Relaxed structures: Pd4SiGe3

Hydrostatic pressure was applied to Pd4SiGe3. The atoms and the lattice relaxed at each pressure.

Pd4SiGe3 (Pm), relaxed in r2SCAN (VASP):
{"group": "Pm", "cell": {"a": 5.761, "b": 3.512, "c": 6.255, "beta": 90.06}, "sites": [["Ge", "1a", 0.1852, 0, 0.5767], ["Ge", "1b", 0.3166, 0.5, 0.0738], ["Ge", "1b", 0.8179, 0.5, 0.4231], ["Pd", "1a", 0.5055, 0, 0.3051], ["Pd", "1a", 0.9976, 0, 0.1844], ["Pd", "1b", 0.5041, 0.5, 0.699], ["Pd", "1b", 0.988, 0.5, 0.8129], ["Si", "1a", 0.6851, 0, 0.925]]}

Pd4SiGe3 (Pm), relaxed in LDA (SIESTA):
{"group": "Pm", "cell": {"a": 5.717, "b": 3.46, "c": 6.172, "beta": 90.09}, "sites": [["Ge", "1a", 0.1843, 0, 0.5779], ["Ge", "1b", 0.3177, 0.5, 0.0746], ["Ge", "1b", 0.8196, 0.5, 0.4221], ["Pd", "1a", 0.0001, 0, 0.1815], ["Pd", "1a", 0.5084, 0, 0.3082], ["Pd", "1b", 0.502, 0.5, 0.6957], ["Pd", "1b", 0.9841, 0.5, 0.8158], ["Si", "1a", 0.6838, 0, 0.9241]]}

Pd4SiGe3 (Pm), at 5 GPa, relaxed in r2SCAN (VASP):
{"group": "Pm", "cell": {"a": 5.706, "b": 3.462, "c": 6.2, "beta": 90.06}, "sites": [["Ge", "1a", 0.1832, 0, 0.5758], ["Ge", "1b", 0.3189, 0.5, 0.0729], ["Ge", "1b", 0.82, 0.5, 0.424], ["Pd", "1a", 0.5071, 0, 0.3068], ["Pd", "1a", 0.9998, 0, 0.1836], ["Pd", "1b", 0.5019, 0.5, 0.6969], ["Pd", "1b", 0.9864, 0.5, 0.814], ["Si", "1a", 0.6827, 0, 0.926]]}

Pd4SiGe3 (Pm), at 5 GPa, relaxed in PBEsol (GPAW):
{"group": "Pm", "cell": {"a": 5.687, "b": 3.443, "c": 6.149, "beta": 90.05}, "sites": [["Ge", "1a", 0.1832, 0, 0.5771], ["Ge", "1b", 0.3189, 0.5, 0.074], ["Ge", "1b", 0.82, 0.5, 0.4229], ["Pd", "1a", 0.0018, 0, 0.183], ["Pd", "1a", 0.5084, 0, 0.3085], ["Pd", "1b", 0.5, 0.5, 0.6946], ["Pd", "1b", 0.9851, 0.5, 0.815], ["Si", "1a", 0.6826, 0, 0.9249]]}

Pd4SiGe3 (Pm), at 5 GPa, relaxed in LDA (SIESTA):
{"group": "Pm", "cell": {"a": 5.671, "b": 3.412, "c": 6.123, "beta": 90.09}, "sites": [["Ge", "1a", 0.1824, 0, 0.5768], ["Ge", "1b", 0.3196, 0.5, 0.0735], ["Ge", "1b", 0.8216, 0.5, 0.4233], ["Pd", "1a", 0.0017, 0, 0.1809], ["Pd", "1a", 0.5096, 0, 0.3095], ["Pd", "1b", 0.5004, 0.5, 0.6941], ["Pd", "1b", 0.983, 0.5, 0.8166], ["Si", "1a", 0.6817, 0, 0.9253]]}

Pd4SiGe3 (Pm), at 10 GPa, relaxed in r2SCAN (VASP):
{"group": "Pm", "cell": {"a": 5.661, "b": 3.419, "c": 6.155, "beta": 90.06}, "sites": [["Ge", "1a", 0.1815, 0, 0.5749], ["Ge", "1b", 0.3206, 0.5, 0.0721], ["Ge", "1b", 0.8216, 0.5, 0.4249], ["Pd", "1a", 0.0014, 0, 0.183], ["Pd", "1a", 0.5084, 0, 0.308], ["Pd", "1b", 0.5002, 0.5, 0.6953], ["Pd", "1b", 0.9852, 0.5, 0.8148], ["Si", "1a", 0.681, 0, 0.9269]]}

Pd4SiGe3 (Pm), at 10 GPa, relaxed in PBEsol (GPAW):
{"group": "Pm", "cell": {"a": 5.646, "b": 3.4, "c": 6.107, "beta": 90.04}, "sites": [["Ge", "1a", 0.1819, 0, 0.5762], ["Ge", "1b", 0.3203, 0.5, 0.0731], ["Ge", "1b", 0.8213, 0.5, 0.4239], ["Pd", "1a", 0.0032, 0, 0.1825], ["Pd", "1a", 0.5095, 0, 0.3095], ["Pd", "1b", 0.4986, 0.5, 0.6934], ["Pd", "1b", 0.9841, 0.5, 0.8156], ["Si", "1a", 0.6811, 0, 0.9259]]}

Pd4SiGe3 (Pm), at 10 GPa, relaxed in LDA (SIESTA):
{"group": "Pm", "cell": {"a": 5.632, "b": 3.369, "c": 6.084, "beta": 90.08}, "sites": [["Ge", "1a", 0.1811, 0, 0.5759], ["Ge", "1b", 0.3211, 0.5, 0.0725], ["Ge", "1b", 0.823, 0.5, 0.4243], ["Pd", "1a", 0.0029, 0, 0.1805], ["Pd", "1a", 0.5105, 0, 0.3104], ["Pd", "1b", 0.4992, 0.5, 0.6929], ["Pd", "1b", 0.9821, 0.5, 0.8172], ["Si", "1a", 0.6802, 0, 0.9264]]}

Pd4SiGe3 (Pm), at 20 GPa, relaxed in r2SCAN (VASP):
{"group": "Pm", "cell": {"a": 5.596, "b": 3.334, "c": 6.096, "beta": 90.04}, "sites": [["Ge", "1a", 0.1795, 0, 0.5728], ["Ge", "1b", 0.3229, 0.5, 0.0698], ["Ge", "1b", 0.8238, 0.5, 0.4272], ["Pd", "1a", 0.0037, 0, 0.1822], ["Pd", "1a", 0.5103, 0, 0.3097], ["Pd", "1b", 0.4981, 0.5, 0.6932], ["Pd", "1b", 0.9834, 0.5, 0.816], ["Si", "1a", 0.6784, 0, 0.9291]]}

Pd4SiGe3 (Pm), at 20 GPa, relaxed in PBEsol (GPAW):
{"group": "Pm", "cell": {"a": 5.592, "b": 3.309, "c": 6.056, "beta": 90.04}, "sites": [["Ge", "1a", 0.1802, 0, 0.5736], ["Ge", "1b", 0.3222, 0.5, 0.0703], ["Ge", "1b", 0.8232, 0.5, 0.4265], ["Pd", "1a", 0.005, 0, 0.1819], ["Pd", "1a", 0.511, 0, 0.3107], ["Pd", "1b", 0.497, 0.5, 0.6918], ["Pd", "1b", 0.9825, 0.5, 0.8164], ["Si", "1a", 0.6789, 0, 0.9286]]}

Pd4SiGe3 (Pm), at 20 GPa, relaxed in LDA (SIESTA):
{"group": "Pm", "cell": {"a": 5.571, "b": 3.293, "c": 6.026, "beta": 90.07}, "sites": [["Ge", "1a", 0.1793, 0, 0.574], ["Ge", "1b", 0.3231, 0.5, 0.0704], ["Ge", "1b", 0.8249, 0.5, 0.4263], ["Pd", "1a", 0.0046, 0, 0.18], ["Pd", "1a", 0.5118, 0, 0.3116], ["Pd", "1b", 0.4976, 0.5, 0.6912], ["Pd", "1b", 0.9808, 0.5, 0.818], ["Si", "1a", 0.6779, 0, 0.9284]]}
